Relaxed structures: Ge7Si

One point defect at a time was put into Ge7Si: Si vacancy; Ge-on-Si antisite; Ge vacancy (site 2 of 5). The perfect cell has 32 atoms. Its lattice was held, and the atoms relaxed.

A neutral Si vacancy in Ge7Si (Amm2), 32-atom cell, relaxed in PBEsol (GPAW):
{"group": "Cmm2", "cell": {"a": 7.998, "b": 15.991, "c": 11.29}, "sites": [["Ge", "2a", 0, 0, 0.1251], ["Ge", "2b", 0, 0.5, 0.125], ["Ge", "4c", 0.25, 0.25, 0.4993], ["Ge", "4c", 0.25, 0.25, 0.9996], ["Ge", "4d", 0.2231, 0, 0.525], ["Ge", "4d", 0.2498, 0.5, 0.9985], ["Ge", "4e", 0, 0.1047, 0.7275], ["Ge", "4e", 0, 0.1273, 0.2495], ["Ge", "4e", 0, 0.2461, 0.6263], ["Ge", "4e", 0, 0.3755, 0.253], ["Ge", "4e", 0, 0.3768, 0.7503], ["Ge", "8f", 0.2413, 0.1236, 0.8684], ["Ge", "8f", 0.2474, 0.1208, 0.3808], ["Si", "2b", 0, 0.5, 0.6212], ["Si", "4e", 0, 0.2523, 0.1246]]}

A neutral Ge vacancy (site 2 of 5) in Ge7Si (Amm2), 32-atom cell, relaxed in PBEsol (GPAW):
31
Lattice="-7.9984 0 0 3.9992 -7.9957 0 0 0 11.2902" pbc="T T T"
Ge -2 -3.98 0.047
Ge 2 -7.933 0.078
Ge 2 -4.021 0.087
Ge -3.958 -7.896 1.498
Ge -0.041 -7.896 1.498
Si -3.981 -4.027 1.469
Si -0.019 -4.027 1.469
Ge -3.995 -2.002 2.802
Ge -0.004 -2.002 2.802
Ge -3.727 -5.908 3.066
Ge -0.273 -5.908 3.066
Ge 2 -5.994 4.163
Ge -5.999 -1.942 4.243
Ge -2 -2.095 4.254
Ge -2 -4.432 5.291
Ge -2 -7.793 5.557
Ge 2 -4.011 5.665
Ge -2 -0.01 5.675
Ge -3.902 -4.046 6.946
Ge -0.098 -4.046 6.946
Si -3.969 -7.975 7.011
Si -0.03 -7.975 7.011
Ge -4.003 -6.017 8.442
Ge 0.004 -6.017 8.442
Ge -3.98 -1.997 8.4
Ge -0.02 -1.997 8.4
Ge -5.999 -2.05 9.848
Ge -2 -5.989 9.88
Ge 2 -5.979 9.884
Ge -2 -1.949 9.895
Ge -5.999 -0.015 11.285
